Ge5S2Se8 (C2/m)

This crystal was modelled from Sn5S2Se8 (C2/m; itself made from SnSe2 by substitution) by replacing Sn by Ge.

Method
The geometry is from r2SCAN+rVV10 (VASP, 500 eV cutoff) under symmetry constraints. Single-point runs followed with the hybrid HSE06 (VASP). Values from rev-vdW-DF2 (VASP) follow a separate relaxation.

Computing times, on virtual CPUs of a shared Intel Xeon server
Method | k-points | One run
r2SCAN+rVV10 (VASP) | 9×9×2 | 3.4 min on 16 CPUs
rev-vdW-DF2 (VASP) | 9×9×2 | 2.5 min on 16 CPUs
HSE06 (VASP) | 5×5×1 | 16 min on 16 CPUs
One run is the wall time to compute the 15-atom cell from scratch, at fixed geometry with those k-points, plus any analysis of its bands, orbitals and charges, which differs between methods.

The formation energy's elemental references include the S8 molecule. The density of states is a broadened average over interpolated bands, and can be 20% or more from the value at the Fermi level itself.

Properties
Property | Method and value
Band gap (eV) | r2SCAN+rVV10 gives 0.08, HSE06 gives 0.46, rev-vdW-DF2 gives 0.00
Formation energy (eV/atom) | r2SCAN+rVV10 gives −0.203, rev-vdW-DF2 gives −0.162
Volume per atom (Å³) | r2SCAN+rVV10 gives 22.42, rev-vdW-DF2 gives 22.38
Density of states within 0.4 eV of E_F (states/eV per atom) | rev-vdW-DF2 gives 0.35

Structure
{"space_group": "C2/m (No. 12)", "abc_angstrom": [13.738, 3.565, 13.733], "angles": [90, 90.51, 90], "sites": [["S", "4i", 0.3787, 0, 0.0228], ["Se", "4i", 0.772, 0, 0.2131], ["Se", "4i", 0.0345, 0, 0.18], ["Se", "4i", 0.1699, 0, 0.4166], ["Se", "4i", 0.4318, 0, 0.3811], ["Ge", "4i", 0.4022, 0, 0.1956], ["Ge", "2a", 0, 0, 0], ["Ge", "4i", 0.1993, 0, 0.6019]]}